Relaxed structures: In5GaSb6

In In5GaSb6, one Sb atom in 12 (site 3 of 4) was replaced by P, Sn or Te. All runs used one cell of 24 atoms, in which the atoms and the lattice relaxed.

In5GaSb6 (Pmm2), relaxed in r2SCAN:
{"group": "Pmm2", "cell": {"a": 4.587, "b": 13.768, "c": 6.479}, "sites": [["Ga", "1a", 0, 0, 0.0035], ["In", "1d", 0.5, 0.5, 0.4976], ["In", "2g", 0, 0.3291, 0.9987], ["In", "2h", 0.5, 0.16, 0.5013], ["Sb", "1b", 0, 0.5, 0.2441], ["Sb", "1c", 0.5, 0, 0.7777], ["Sb", "2g", 0, 0.1575, 0.2442], ["Sb", "2h", 0.5, 0.3309, 0.7444]]}

In5GaSb6 (Pmm2), relaxed in PBEsol:
{"group": "Pmm2", "cell": {"a": 4.561, "b": 13.708, "c": 6.448}, "sites": [["Ga", "1a", 0, 0, 0.0028], ["In", "1d", 0.5, 0.5, 0.4979], ["In", "2g", 0, 0.329, 0.9992], ["In", "2h", 0.5, 0.16, 0.5013], ["Sb", "1b", 0, 0.5, 0.2439], ["Sb", "1c", 0.5, 0, 0.7774], ["Sb", "2g", 0, 0.1575, 0.2441], ["Sb", "2h", 0.5, 0.3308, 0.7443]]}

In5GaSb6 (Pmm2), relaxed in r2SCAN+rVV10:
{"group": "Pmm2", "cell": {"a": 4.562, "b": 13.694, "c": 6.442}, "sites": [["Ga", "1a", 0, 0, 0.0033], ["In", "1d", 0.5, 0.5, 0.4974], ["In", "2g", 0, 0.329, 0.9988], ["In", "2h", 0.5, 0.1599, 0.5013], ["Sb", "1b", 0, 0.5, 0.2439], ["Sb", "1c", 0.5, 0, 0.7782], ["Sb", "2g", 0, 0.1574, 0.2443], ["Sb", "2h", 0.5, 0.3308, 0.7443]]}

In5GaSb6 (Pmm2), relaxed in HSE06:
{"group": "Pmm2", "cell": {"a": 4.572, "b": 13.76, "c": 6.472}, "sites": [["Ga", "1a", 0, 0, 0.0038], ["In", "1d", 0.5, 0.5, 0.498], ["In", "2g", 0, 0.3293, 0.9991], ["In", "2h", 0.5, 0.1605, 0.5014], ["Sb", "1b", 0, 0.5, 0.2443], ["Sb", "1c", 0.5, 0, 0.7757], ["Sb", "2g", 0, 0.1579, 0.2441], ["Sb", "2h", 0.5, 0.331, 0.7445]]}

In5GaSb6 (Pmm2), relaxed in r2SCANh+SOC:
{"group": "Pmm2", "cell": {"a": 4.567, "b": 13.719, "c": 6.462}, "sites": [["Ga", "1a", 0, 0, 0.0034], ["In", "1d", 0.5, 0.5, 0.498], ["In", "2g", 0, 0.3292, 0.9992], ["In", "2h", 0.5, 0.1602, 0.5014], ["Sb", "1b", 0, 0.5, 0.2442], ["Sb", "1c", 0.5, 0, 0.7766], ["Sb", "2g", 0, 0.1576, 0.2439], ["Sb", "2h", 0.5, 0.3309, 0.7444]]}

P substituting for Sb (site 3 of 4) in In5GaSb6 (Pmm2), 1 in 12, relaxed in r2SCAN:
24
Lattice="-4.547 0.0009 -6.4238 4.547 0.0009 -6.4238 0 -13.6506 0.0019" pbc="T T T"
In 0.005 -9.134 -12.831
Ga 0.008 -0.027 -12.805
Sb 0.001 -11.502 -11.272
Sb 0.007 -6.763 -11.283
Sb 0.004 -2.213 -11.284
In -2.273 -11.466 -9.611
In 2.273 -11.455 -9.592
In 2.273 -6.619 -9.584
In 2.273 -2.377 -9.562
Sb -2.273 -9.12 -8.063
Sb 2.273 -9.045 -8.07
Sb -2.273 -4.517 -8.052
P 2.273 -4.51 -8.068
Sb 2.273 -0.071 -7.855
Sb -2.273 -0.015 -7.848
In 0.147 -4.495 -6.556
In 4.4 -4.495 -6.556
In -0.005 -9.135 -6.407
Ga -0.008 -0.028 -6.381
Sb -0.007 -6.764 -4.859
Sb -0.004 -2.214 -4.86
Sb -0.001 -11.503 -4.848
In 2.273 -6.81 -3.237
In 2.273 -2.201 -3.213

P substituting for Sb (site 3 of 4) in In5GaSb6 (Pmm2), 1 in 12, relaxed in PBEsol:
24
Lattice="-4.5195 0.001 -6.3927 4.5195 0.001 -6.3927 0 -13.5967 0.0021" pbc="T T T"
In 0.005 -9.098 -12.763
Ga 0.008 -0.028 -12.746
Sb 0.004 -11.456 -11.219
Sb 0.01 -6.734 -11.23
Sb 0.008 -2.206 -11.23
In -2.26 -11.42 -9.564
In 2.26 -11.411 -9.537
In 2.26 -6.589 -9.532
In 2.26 -2.372 -9.514
Sb -2.26 -9.083 -8.027
Sb 2.26 -9.007 -8.032
Sb -2.26 -4.498 -8.013
P 2.26 -4.492 -8.027
Sb 2.26 -0.075 -7.818
Sb -2.26 -0.015 -7.815
In 0.147 -4.476 -6.524
In 4.372 -4.476 -6.524
In -0.005 -9.099 -6.37
Ga -0.008 -0.029 -6.353
Sb -0.004 -11.457 -4.826
Sb -0.01 -6.735 -4.838
Sb -0.008 -2.207 -4.838
In 2.26 -6.782 -3.221
In 2.26 -2.193 -3.2

P substituting for Sb (site 3 of 4) in In5GaSb6 (Pmm2), 1 in 12, relaxed in r2SCAN+rVV10:
24
Lattice="-4.5247 0.0011 -6.386 4.5247 0.0011 -6.386 0 -13.5781 0.0024" pbc="T T T"
In 0.005 -9.087 -12.755
Ga 0.008 -0.026 -12.731
Sb 0.002 -11.442 -11.204
Sb 0.008 -6.726 -11.217
Sb 0.005 -2.201 -11.217
In -2.262 -11.407 -9.555
In 2.262 -11.394 -9.533
In 2.262 -6.581 -9.529
In 2.262 -2.363 -9.508
Sb -2.262 -9.073 -8.015
Sb 2.262 -8.993 -8.023
Sb -2.262 -4.493 -8.003
P 2.262 -4.484 -8.02
Sb 2.262 -0.072 -7.806
Sb -2.262 -0.014 -7.799
In 0.146 -4.47 -6.518
In 4.378 -4.47 -6.518
In -0.005 -9.088 -6.369
Ga -0.008 -0.027 -6.345
Sb -0.002 -11.443 -4.818
Sb -0.008 -6.727 -4.831
Sb -0.005 -2.202 -4.831
In 2.262 -6.776 -3.218
In 2.262 -2.188 -3.194

P substituting for Sb (site 3 of 4) in In5GaSb6 (Pmm2), 1 in 12, relaxed in HSE06:
24
Lattice="-4.5367 0.0013 -6.4137 4.5367 0.0013 -6.4137 0 -13.6384 0.0028" pbc="T T T"
In 0.007 -9.122 -12.81
Ga 0.011 -0.024 -12.786
Sb 0.002 -11.484 -11.253
Sb 0.008 -6.757 -11.262
Sb 0.006 -2.214 -11.265
In -2.268 -11.449 -9.598
In 2.268 -11.44 -9.578
In 2.268 -6.617 -9.564
In 2.268 -2.379 -9.544
Sb 2.268 -9.039 -8.052
Sb -2.268 -9.111 -8.049
Sb -2.268 -4.514 -8.044
P 2.268 -4.508 -8.049
Sb 2.268 -0.07 -7.852
Sb -2.268 -0.013 -7.851
In 0.141 -4.494 -6.54
In 4.396 -4.494 -6.54
In -0.007 -9.123 -6.397
Ga -0.011 -0.025 -6.372
Sb -0.006 -2.215 -4.852
Sb -0.002 -11.485 -4.839
Sb -0.008 -6.758 -4.848
In 2.268 -6.807 -3.231
In 2.268 -2.203 -3.21

P substituting for Sb (site 3 of 4) in In5GaSb6 (Pmm2), 1 in 12, relaxed in r2SCANh+SOC:
24
Lattice="-4.5278 0.001 -6.4064 4.5278 0.001 -6.4064 0 -13.6038 0.002" pbc="T T T"
In 0.005 -9.102 -12.794
Ga 0.009 -0.025 -12.771
Sb 0.007 -6.74 -11.252
Sb 0.005 -2.205 -11.254
Sb 0.001 -11.461 -11.241
In -2.264 -11.425 -9.585
In 2.264 -11.414 -9.565
In 2.264 -6.598 -9.556
In 2.264 -2.369 -9.536
Sb -2.264 -9.09 -8.04
Sb 2.264 -9.014 -8.047
Sb -2.264 -4.502 -8.031
P 2.264 -4.494 -8.045
Sb 2.264 -0.07 -7.838
Sb -2.264 -0.015 -7.833
In 0.145 -4.48 -6.535
In 4.383 -4.48 -6.535
In -0.005 -9.103 -6.388
Ga -0.009 -0.026 -6.365
Sb -0.001 -11.462 -4.835
Sb -0.007 -6.741 -4.845
Sb -0.005 -2.206 -4.848
In 2.264 -6.789 -3.225
In 2.264 -2.196 -3.204

Sn substituting for Sb (site 3 of 4) in In5GaSb6 (Pmm2), 1 in 12, relaxed in r2SCAN:
24
Lattice="-4.5799 0.0029 -6.5262 4.5799 0.0029 -6.5262 0 -13.6725 0.0058" pbc="T T T"
Ga -0.006 -0.001 -13.04
Sb -0.006 -11.513 -11.456
Sb 0.016 -2.143 -11.451
Sb 0.016 -6.832 -11.447
In -2.29 -11.479 -9.767
In 2.29 -6.799 -9.783
In 2.29 -2.226 -9.77
Sb 2.29 -9.152 -8.197
Sb -2.29 -9.132 -8.187
Sb -2.29 -4.519 -8.156
Sn 2.29 -4.518 -8.18
Sb 2.29 -13.667 -7.976
Sb -2.29 -0.006 -7.978
In 0.007 -9.162 -6.535
In 0.044 -4.497 -6.548
In 4.536 -4.497 -6.548
Ga 0.006 -0.004 -6.513
Sb 0.006 -11.516 -4.93
Sb -0.016 -6.835 -4.921
Sb -0.016 -2.146 -4.925
In -2.29 -11.492 -3.272
In 2.29 -6.812 -3.287
In 2.29 -2.209 -3.266
In -0.007 -9.165 -0.009

Sn substituting for Sb (site 3 of 4) in In5GaSb6 (Pmm2), 1 in 12, relaxed in PBEsol:
24
Lattice="-4.5628 0.0014 -6.4864 4.5628 0.0014 -6.4864 0 -13.613 0.0028" pbc="T T T"
Sb -0.006 -11.465 -11.389
Sb 0.017 -6.804 -11.378
Sb 0.016 -2.137 -11.381
In -2.281 -11.431 -9.711
In 2.281 -6.773 -9.721
In 2.281 -2.214 -9.708
Sb 2.281 -9.115 -8.15
Sb -2.281 -9.094 -8.14
Sb -2.281 -4.502 -8.106
Sn 2.281 -4.5 -8.128
Sb 2.281 -13.608 -7.932
Sb -2.281 -0.01 -7.932
In 0.007 -9.124 -6.496
In 0.039 -4.477 -6.505
In 4.524 -4.477 -6.505
Ga 0.005 -0.005 -6.48
Ga 4.558 -0.005 -6.48
Sb 0.006 -11.467 -4.903
Sb -0.017 -6.805 -4.892
Sb -0.016 -2.139 -4.895
In -2.281 -11.442 -3.256
In 2.281 -6.783 -3.27
In 2.281 -2.202 -3.248
In -0.007 -9.125 -0.01

Sn substituting for Sb (site 3 of 4) in In5GaSb6 (Pmm2), 1 in 12, relaxed in r2SCAN+rVV10:
24
Lattice="-4.5548 0.0024 -6.4938 4.5548 0.0024 -6.4938 0 -13.5972 0.0048" pbc="T T T"
Sb -0.006 -11.451 -11.401
Sb 0.017 -6.794 -11.392
Sb 0.017 -2.129 -11.393
In -2.277 -11.419 -9.719
In 2.277 -6.762 -9.734
In 2.277 -2.216 -9.718
Sb 2.277 -9.103 -8.16
Sb -2.277 -9.083 -8.148
Sb -2.277 -4.495 -8.115
Sn 2.277 -4.496 -8.137
Sb 2.277 -13.593 -7.937
Sb -2.277 -0.009 -7.937
In 0.008 -9.112 -6.503
In 0.043 -4.469 -6.514
In 4.512 -4.469 -6.514
Ga 0.006 -0.004 -6.484
Ga 4.549 -0.004 -6.484
Sb 0.006 -11.453 -4.907
Sb -0.017 -6.796 -4.898
Sb -0.017 -2.132 -4.899
In -2.277 -11.431 -3.258
In 2.277 -6.774 -3.272
In 2.277 -2.199 -3.251
In -0.008 -9.114 -0.01

Sn substituting for Sb (site 3 of 4) in In5GaSb6 (Pmm2), 1 in 12, relaxed in HSE06:
24
Lattice="-4.5559 0.0053 -6.5158 4.5559 0.0053 -6.5158 0 -13.7388 0.0108" pbc="T T T"
Sb -0.003 -11.561 -11.437
Sb 0.017 -6.87 -11.431
Sb 0.014 -2.147 -11.44
In -2.278 -11.525 -9.752
In -2.278 -2.207 -9.769
In 2.278 -6.839 -9.746
In 2.278 -2.223 -9.741
Sb -2.278 -9.179 -8.172
Sb 2.278 -9.196 -8.185
Sb -2.278 -4.538 -8.159
Sn 2.278 -4.533 -8.193
Sb 2.278 -13.72 -7.977
Sb -2.278 0.005 -7.979
In 0.008 -9.211 -6.519
In 0.042 -4.522 -6.505
In 4.514 -4.522 -6.505
Ga 0.008 0.003 -6.504
Ga 4.548 0.003 -6.504
Sb 0.003 -11.566 -4.921
Sb -0.017 -6.875 -4.915
Sb -0.014 -2.152 -4.924
In -2.278 -11.537 -3.256
In 2.278 -6.858 -3.271
In -0.008 -9.216 -0.004

Te substituting for Sb (site 3 of 4) in In5GaSb6 (Pmm2), 1 in 12, relaxed in r2SCAN:
24
Lattice="-4.5874 0.002 -6.5023 4.5874 0.002 -6.5023 0 -13.937 0.0042" pbc="T T T"
Sb 0.002 -11.746 -11.415
Sb -0.026 -6.978 -11.432
Sb -0.024 -2.174 -11.428
In -2.294 -11.703 -9.746
In 2.294 -11.704 -9.737
In -2.294 -6.996 -9.738
In -2.294 -2.195 -9.718
Sb -2.294 -9.341 -8.164
Sb -2.294 -4.606 -8.213
Te 2.294 -4.606 -8.178
Sb 2.294 -9.338 -8.144
Sb -2.294 -13.914 -7.951
Sb 2.294 -13.92 -7.937
Ga -4.576 -13.92 -6.482
Ga -0.011 -13.92 -6.482
In -4.576 -9.374 -6.497
In -0.011 -9.374 -6.497
In -4.501 -4.581 -6.441
In -0.086 -4.581 -6.441
Sb -0.002 -11.748 -4.913
Sb 0.026 -6.98 -4.929
Sb 0.024 -2.176 -4.926
In -2.294 -7.058 -3.312
In -2.294 -2.131 -3.287

Te substituting for Sb (site 3 of 4) in In5GaSb6 (Pmm2), 1 in 12, relaxed in PBEsol:
24
Lattice="-4.5626 0.0025 -6.4618 4.5626 0.0025 -6.4618 0 -13.8595 0.0053" pbc="T T T"
Sb -0.028 -6.938 -11.361
Sb -0.026 -2.163 -11.357
Sb 0.002 -11.678 -11.342
In -2.281 -11.637 -9.685
In 2.281 -11.636 -9.673
In -2.281 -6.958 -9.675
In -2.281 -2.181 -9.656
Sb -2.281 -4.58 -8.165
Sb -2.281 -9.29 -8.111
Sb 2.281 -9.282 -8.091
Te 2.281 -4.579 -8.126
Sb -2.281 -13.834 -7.9
Sb 2.281 -13.843 -7.886
In -4.551 -9.321 -6.453
In -0.012 -9.321 -6.453
Ga -4.551 -13.843 -6.442
Ga -0.012 -13.843 -6.442
In -4.48 -4.556 -6.405
In -0.083 -4.556 -6.405
Sb -0.002 -11.68 -4.88
Sb 0.028 -6.941 -4.899
Sb 0.026 -2.166 -4.895
In -2.281 -7.01 -3.29
In -2.281 -2.127 -3.267

Te substituting for Sb (site 3 of 4) in In5GaSb6 (Pmm2), 1 in 12, relaxed in r2SCAN+rVV10:
24
Lattice="-4.562 0.002 -6.4646 4.562 0.002 -6.4646 0 -13.8708 0.0043" pbc="T T T"
Sb -0.027 -6.944 -11.368
Sb -0.025 -2.163 -11.363
Sb 0.002 -11.692 -11.348
In -2.281 -11.649 -9.689
In 2.281 -11.648 -9.677
In -2.281 -6.964 -9.68
In -2.281 -2.182 -9.661
Sb -2.281 -4.583 -8.17
Sb -2.281 -9.298 -8.117
Sb 2.281 -9.292 -8.097
Te 2.281 -4.583 -8.133
Sb 2.281 -13.854 -7.887
Sb -2.281 -13.847 -7.902
In -4.55 -9.331 -6.456
In -0.012 -9.331 -6.456
Ga -4.551 -13.854 -6.446
Ga -0.011 -13.854 -6.446
In -4.477 -4.559 -6.405
In -0.085 -4.559 -6.405
Sb -0.002 -11.694 -4.884
Sb 0.027 -6.946 -4.903
Sb 0.025 -2.165 -4.899
In -2.281 -7.022 -3.292
In -2.281 -2.121 -3.267

Te substituting for Sb (site 3 of 4) in In5GaSb6 (Pmm2), 1 in 12, relaxed in HSE06:
24
Lattice="-4.5889 0.0009 -6.5059 4.5889 0.0009 -6.5059 0 -13.9126 0.0019" pbc="T T T"
Sb 0.001 -11.72 -11.422
Sb -0.026 -6.968 -11.432
Sb -0.024 -2.175 -11.436
In -2.294 -11.679 -9.753
In 2.294 -11.681 -9.746
In -2.294 -6.985 -9.743
In -2.294 -2.2 -9.726
Sb -2.294 -9.324 -8.167
Sb -2.294 -4.602 -8.214
Te 2.294 -4.604 -8.182
Sb 2.294 -9.324 -8.149
Sb -2.294 -13.893 -7.968
Sb 2.294 -13.896 -7.953
Ga -4.579 -13.893 -6.49
Ga -0.01 -13.893 -6.49
In -4.579 -9.354 -6.501
In -0.01 -9.354 -6.501
In -4.507 -4.578 -6.446
In -0.082 -4.578 -6.446
Sb -0.001 -11.721 -4.916
Sb 0.026 -6.969 -4.926
Sb 0.024 -2.176 -4.93
In -2.294 -7.048 -3.314
In -2.294 -2.136 -3.289
